Relaxed structures: Hf4S3Se3Te2

In Hf4S3Se3Te2, every Hf atom was replaced by Mo, Pt or Pb. Each began in the structure of Hf4S3Se3Te2, and the atoms and the lattice relaxed within its symmetry.

Hf4S3Se3Te2 (P3m1), relaxed in r2SCAN+rVV10:
{"group": "P3m1", "cell": {"a": 3.754, "c": 25.295}, "sites": [["Hf", "1b", "1/3", "2/3", 0.3326], ["Hf", "1b", "1/3", "2/3", 0.8097], ["Hf", "1c", "2/3", "1/3", 0.0467], ["Hf", "1c", "2/3", "1/3", 0.5701], ["S", "1b", "1/3", "2/3", 0.6236], ["S", "1c", "2/3", "1/3", 0.3841], ["S", "1c", "2/3", "1/3", 0.8633], ["Se", "1a", 0, 0, 0.5075], ["Se", "1a", 0, 0, 0.7472], ["Se", "1a", 0, 0, 0.9868], ["Te", "1a", 0, 0, 0.2576], ["Te", "1b", "1/3", "2/3", 0.1209]]}

Mo4S3Se3Te2 (P3m1), unstable to distortion according to a learned potential, relaxed in r2SCAN+rVV10:
{"group": "P3m1", "cell": {"a": 3.309, "c": 26.053}, "sites": [["Mo", "1b", "1/3", "2/3", 0.3354], ["Mo", "1b", "1/3", "2/3", 0.8085], ["Mo", "1c", "2/3", "1/3", 0.0423], ["Mo", "1c", "2/3", "1/3", 0.572], ["S", "1b", "1/3", "2/3", 0.629], ["S", "1c", "2/3", "1/3", 0.3913], ["S", "1c", "2/3", "1/3", 0.8654], ["Se", "1a", 0, 0, 0.5067], ["Se", "1a", 0, 0, 0.7432], ["Se", "1a", 0, 0, 0.9793], ["Te", "1a", 0, 0, 0.2587], ["Te", "1b", "1/3", "2/3", 0.118]]}

Mo4S3Se3Te2 (P3m1), unstable to distortion according to a learned potential, relaxed in rVV10:
{"group": "P3m1", "cell": {"a": 3.356, "c": 26.167}, "sites": [["Mo", "1b", "1/3", "2/3", 0.336], ["Mo", "1b", "1/3", "2/3", 0.8086], ["Mo", "1c", "2/3", "1/3", 0.0422], ["Mo", "1c", "2/3", "1/3", 0.5722], ["S", "1b", "1/3", "2/3", 0.6296], ["S", "1c", "2/3", "1/3", 0.3923], ["S", "1c", "2/3", "1/3", 0.866], ["Se", "1a", 0, 0, 0.5058], ["Se", "1a", 0, 0, 0.7422], ["Se", "1a", 0, 0, 0.9782], ["Te", "1a", 0, 0, 0.258], ["Te", "1b", "1/3", "2/3", 0.119]]}

Pt4S3Se3Te2 (P3m1), relaxed in r2SCAN+rVV10:
{"group": "P3m1", "cell": {"a": 3.713, "c": 22.216}, "sites": [["Pt", "1b", "1/3", "2/3", 0.3337], ["Pt", "1b", "1/3", "2/3", 0.8073], ["Pt", "1c", "2/3", "1/3", 0.0435], ["Pt", "1c", "2/3", "1/3", 0.5713], ["S", "1b", "1/3", "2/3", 0.6238], ["S", "1c", "2/3", "1/3", 0.3885], ["S", "1c", "2/3", "1/3", 0.8597], ["Se", "1a", 0, 0, 0.5132], ["Se", "1a", 0, 0, 0.7492], ["Se", "1a", 0, 0, 0.9822], ["Te", "1a", 0, 0, 0.2668], ["Te", "1b", "1/3", "2/3", 0.1108]]}

Pt4S3Se3Te2 (P3m1), relaxed in rVV10:
{"group": "P3m1", "cell": {"a": 3.794, "c": 21.935}, "sites": [["Pt", "1b", "1/3", "2/3", 0.3337], ["Pt", "1b", "1/3", "2/3", 0.8074], ["Pt", "1c", "2/3", "1/3", 0.0441], ["Pt", "1c", "2/3", "1/3", 0.5711], ["S", "1b", "1/3", "2/3", 0.6251], ["S", "1c", "2/3", "1/3", 0.3897], ["S", "1c", "2/3", "1/3", 0.8614], ["Se", "1a", 0, 0, 0.5112], ["Se", "1a", 0, 0, 0.7475], ["Se", "1a", 0, 0, 0.9809], ["Te", "1a", 0, 0, 0.2645], ["Te", "1b", "1/3", "2/3", 0.1135]]}

Pb4S3Se3Te2 (P3m1), unstable to distortion according to a learned potential, relaxed in rVV10:
{"group": "P3m1", "cell": {"a": 4.087, "c": 23.822}, "sites": [["Pb", "1b", "1/3", "2/3", 0.345], ["Pb", "1b", "1/3", "2/3", 0.8025], ["Pb", "1c", "2/3", "1/3", 0.0342], ["Pb", "1c", "2/3", "1/3", 0.5772], ["S", "1b", "1/3", "2/3", 0.644], ["S", "1c", "2/3", "1/3", 0.4055], ["S", "1c", "2/3", "1/3", 0.8665], ["Se", "1a", 0, 0, 0.5063], ["Se", "1a", 0, 0, 0.7256], ["Se", "1a", 0, 0, 0.9658], ["Te", "1a", 0, 0, 0.2335], ["Te", "1b", "1/3", "2/3", 0.1439]]}

Pt4S3Se3Te2 (P3m1), held on the lattice of Hf4S3Se3Te2, relaxed in r2SCAN+rVV10:
{"group": "P3m1", "cell": {"a": 3.754, "c": 25.293}, "sites": [["Pt", "1b", "1/3", "2/3", 0.3772], ["Pt", "1b", "1/3", "2/3", 0.7924], ["Pt", "1c", "2/3", "1/3", 0.5856], ["Pt", "1c", "2/3", "1/3", 0.9996], ["S", "1b", "1/3", "2/3", 0.631], ["S", "1c", "2/3", "1/3", 0.4247], ["S", "1c", "2/3", "1/3", 0.8378], ["Se", "1a", 0, 0, 0.5355], ["Se", "1a", 0, 0, 0.7422], ["Se", "1a", 0, 0, 0.9466], ["Te", "1a", 0, 0, 0.3195], ["Te", "1b", "1/3", "2/3", 0.0579]]}

Pt4S3Se3Te2 (P3m1), held on the lattice of Hf4S3Se3Te2, relaxed in rVV10:
{"group": "P3m1", "cell": {"a": 3.793, "c": 25.236}, "sites": [["Pt", "1b", "1/3", "2/3", 0.3748], ["Pt", "1b", "1/3", "2/3", 0.7934], ["Pt", "1c", "2/3", "1/3", 0.0024], ["Pt", "1c", "2/3", "1/3", 0.5847], ["S", "1b", "1/3", "2/3", 0.6317], ["S", "1c", "2/3", "1/3", 0.4237], ["S", "1c", "2/3", "1/3", 0.8404], ["Se", "1a", 0, 0, 0.5325], ["Se", "1a", 0, 0, 0.7412], ["Se", "1a", 0, 0, 0.9475], ["Te", "1a", 0, 0, 0.3146], ["Te", "1b", "1/3", "2/3", 0.0632]]}
